Computed properties of CdAlSbS (R3m)

The starting structure is a calculated one, made by putting other elements into a structure from the Materials Project or the Crystallography Open Database and relaxing it with the learned potential PET-OMat.

Method
VASP relaxed the cell in r2SCAN, with PBE PAW potentials (Al, S, Cd, Sb), a 500 eV cutoff, Gaussian smearing of 0.1 eV. That geometry also served for the hybrid HSE06 (VASP). A copy was also relaxed with PBEsol (Quantum ESPRESSO).

Computing times, on virtual CPUs of a shared Intel Xeon server
Method | k-points | One run
r2SCAN (VASP) | 9×9×9 | not given
r2SCAN (GPAW) | 9×9×9 | 3.4 min on 8 CPUs
PBEsol (Quantum ESPRESSO) | 9×9×9 | not given
SCAN (VASP) | 9×9×9 | not given
r2SCAN+SOC (VASP) | 9×9×9 | not given
TASK (VASP) | 9×9×9 | not given
HSE06 (VASP) | 5×5×5 | not given
HSEsol (VASP) | 5×5×5 | not given
RPA@r2SCAN (VASP) | n/a | not given
One run is the wall time to compute the 4-atom cell from scratch, at fixed geometry with those k-points, plus any analysis of its bands, orbitals and charges, which differs between methods. The RPA's time for a cell covers about twenty starts of its program, on the primitive cell and several k-meshes, which count as one run.

Spin-orbit coupling is left out of the properties listed below, though the crystal holds Sb. The formation energy's elemental references include the S8 molecule.

Structure
The crystal is trigonal (R3m). Its primitive cell in fractional coordinates:
a, b, c = 4.288, 4.288, 7.318 Å; α, β, γ = 107.04°, 107.04°, 60°
Al 0.5117 0.5117 0.5352
S 0.6224 0.6224 0.8672
Cd 0.0003 0.0003 0.0008
Sb 0.1344 0.1344 0.4032

Properties
Property | Method and value
Band gap (eV) | r2SCAN gives 0.64, HSE06 gives 1.03, PBEsol gives 0.18
Formation energy (eV/atom) | r2SCAN gives −0.577, PBEsol gives −0.421
Volume per atom (Å³) | r2SCAN gives 27.41, PBEsol gives 26.82
Harmonic-mean electron mass (m_e) | r2SCAN gives 0.158
Harmonic-mean hole mass (m_e) | r2SCAN gives 0.23

In r2SCAN the gap is direct; the valence edge is mainly Sb p; the conduction edge is mainly Cd s and S s. TASK in the program VASP disagrees on the band gap, giving 1.42 eV.

Stability
At 0 K, the machine-learned potential PET-OMat-S finds no imaginary vibration in a supercell of 16 atoms. The RPA's numerical error is about 5 meV per atom in a crystal with a clear gap and 15 in one without, or at times three times that, so it doesn't resolve smaller differences. In RPA@r2SCAN (VASP), at the r2SCAN geometry, this crystal's formation energy from the elements is −0.631 eV/atom.